Computed properties of Y2Ag2Al3 (C2/m)

The starting structure is a calculated one from the Alexandria database (agm003312601).

Method
The geometry is from r2SCAN (our DFT code, 500 eV cutoff) under symmetry constraints. Values from the hybrid HSE06 (our DFT code), PBEsol (our DFT code) and the machine-learned potential PET-OMat-S follow a separate relaxation.

Computing times, on virtual CPUs of a shared AMD EPYC server
Method | k-points | One run
r2SCAN (our DFT code) | 9×9×6 | 93 s on 1 CPU
r2SCAN (VASP) | 9×9×6 | not given
PBEsol (our DFT code) | 9×9×6 | 58 s on 1 CPU
r2SCAN+rVV10 (our DFT code) | 9×9×6 | 54 s on 1 CPU
HSE06 (our DFT code) | 7×7×5 | 64 s on 4 CPUs
PET-OMat-S | n/a | under 1 s on 1 CPU
One run is the wall time to compute the 7-atom cell from scratch, at fixed geometry with those k-points, plus any analysis of its bands, orbitals and charges, which differs between methods.

HSE06 tends to make a metal's bands too wide and its moments too large, so a GGA is often nearer to measurement. The density of states is a broadened average over interpolated bands, and can be 20% or more from the value at the Fermi level itself.

Properties
Formation energy (eV/atom): r2SCAN gives −0.438, HSE06 gives −0.449, PBEsol gives −0.436, PET-OMat-S gives −0.409
Volume per atom (Å³): r2SCAN gives 20.50, HSE06 gives 20.66, PBEsol gives 20.00, PET-OMat-S gives 20.73
Bulk modulus (GPa): PET-OMat-S gives 77
Density of states at E_F (states/eV per atom): r2SCAN gives 0.43, HSE06 gives 0.34, PBEsol gives 0.50

It has no band gap in r2SCAN. It has none in HSE06 either.

Stability
At 0 K, PET-OMat-S finds no imaginary vibration in a supercell of 56 atoms.

Structure
The crystal is monoclinic (C2/m). Its primitive cell in extended XYZ format, in Å:
7
Lattice="5.3124 -2.1968 -0.0069 5.3124 2.1968 -0.0069 -2.8901 0 6.1506" pbc="T T T"
Al 0 0 0
Al -0.177 0 2.652
Al 7.912 0 3.485
Y 3.081 0 1.37
Y 4.654 0 4.767
Ag 1.582 0 4.665
Ag 6.153 0 1.472